Computed properties of La2FeAlO6 (R-3)

This crystal was built from La2ScAlO6 (R-3; itself made from LaAlO3 by substitution) by replacing Sc by Fe. The last PBEsol run on this cell left a force of 0.73 eV/Å and a stress of 6.4 GPa, so it isn't at rest in the electronic state that this run found. That state may be a false one, with values that are far off.

Method
PBEsol: plane-wave DFT (VASP), gave the structure
CHGNet 0.3.0: machine-learned potential, relaxed for itself

Computing times, on virtual CPUs of a shared server
Method | k-points | One run
PBEsol (VASP) | 7×7×7 | 5.7 min on 4 CPUs
CHGNet 0.3.0 | n/a | under 1 s on 1 CPU
One run is the wall time to compute the 10-atom cell from scratch, at fixed geometry with those k-points, plus any analysis of its bands, orbitals and charges, which differs between methods.

PBEsol often misses the gap of magnetic compounds like this one. The spins were started parallel, and another order may lie lower. A review of the runs doubts the band gap, spin moment per atom and formation energy from PBEsol (VASP), as the run may have ended in a false, metastable or unconverged electronic or spin state.

Structure
data_La2FeAlO6
_symmetry_space_group_name_H-M 'R-3'
_symmetry_Int_Tables_number 148
_cell_length_a 5.472
_cell_length_b 5.472
_cell_length_c 13.188
_cell_angle_alpha 90
_cell_angle_beta 90
_cell_angle_gamma 120
loop_
_atom_site_label
_atom_site_fract_x
_atom_site_fract_y
_atom_site_fract_z
O1 0.2311 0.3434 0.085
Al1 0 0 0.5
Fe1 0 0 0
La1 0 0 0.2505

La has 3 O at 2.41 Å; Al has 6 O at 1.90 Å; Fe has 6 O at 2.00 Å.

Properties
Property | PBEsol | CHGNet 0.3.0
Formation energy (eV/atom) | −2.890 | n/a
Spin moment per atom (μB) | 0.22 | n/a
Volume per atom (Å³) | 11.40 | 11.82

It has no band gap in PBEsol. Local-orbital PBE in the program CP2K disagrees on the band gap, giving 0.82 eV.

Stability
At 0 K, CHGNet 0.3.0 finds it unstable, with imaginary vibration at the zone centre (down to 43i cm⁻¹).